Crystal record: TaNb3C2Sb2 (P3m1)

TaNb3C2Sb2 was built from TiNb3C2P2 (P3m1) by replacing Ti by Ta, then replacing P by Sb.

We optimised the atoms and lattice with plane-wave r2SCAN in our DFT code, keeping the symmetry. For comparison we relaxed it with the hybrid HSE06 (our DFT code), PBEsol (our DFT code) and the hybrid HSE12+SOC (our DFT code).

Computing times, on virtual CPUs of a shared Intel Xeon server
Method | k-points | One run
r2SCAN (our DFT code) | 13×13×3 | 3 min on 1 CPU
PBEsol (our DFT code) | 13×13×3 | 2.5 min on 1 CPU
mBEEF (VASP) | 13×13×3 | not given
r2SCAN+SOC (our DFT code) | 13×13×3 | 3.5 min on 4 CPUs
HSE06 (our DFT code) | 11×11×3 | 2.3 min on 6 CPUs
HSE12+SOC (our DFT code) | 11×11×3 | 12 min on 16 CPUs
One run is the wall time to compute the 8-atom cell from scratch, at fixed geometry with those k-points, plus any analysis of its bands, orbitals and charges, which differs between methods.

The formation energy's elemental references include diamond-cubic C. HSE06 tends to make a metal's bands too wide and its moments too large, so a GGA is often nearer to measurement. HSE12+SOC tends to make a metal's bands too wide and its moments too large, so a GGA is often nearer to measurement. HSE12 is a refit of the screened hybrid HSE06, with more exact exchange. The density of states is a broadened average over interpolated bands, and can be 20% or more from the value at the Fermi level itself.

The crystal is trigonal, P3m1 (No. 156), with a = 3.383 Å, c = 12.849 Å. Its sites are C 1c (2/3, 1/3, 0.3992), 1c (2/3, 1/3, 0.9024); Sb 1a (0, 0, 0.6498), 1b (1/3, 2/3, 0.1490); Ta 1a (0, 0, 0.9838); Nb 1a (0, 0, 0.3144), 1b (1/3, 2/3, 0.4839), 1b (1/3, 2/3, 0.8161).

Property | Method and value
Formation energy (eV/atom) | r2SCAN gives −0.474, HSE06 gives −0.519, PBEsol gives −0.475
Volume per atom (Å³) | r2SCAN gives 15.92, HSE06 gives 15.65, PBEsol gives 15.50, HSE12+SOC gives 15.59
Bulk modulus (GPa) | PBEsol gives 192
Density of states at E_F (states/eV per atom) | r2SCAN gives 0.49, HSE06 gives 0.39, PBEsol gives 0.54, HSE12+SOC gives 0.32
Shear modulus (GPa) | PBEsol gives 85
Debye temperature from elasticity (K) | PBEsol gives 395
Highest phonon at Γ (cm⁻¹) | r2SCAN gives 599, PBEsol gives 627

It has no band gap in r2SCAN, and the states at the Fermi level are mainly Nb d. It has none in HSE06 or HSE12+SOC either.

At 0 K, r2SCAN finds no imaginary vibration at the zone centre.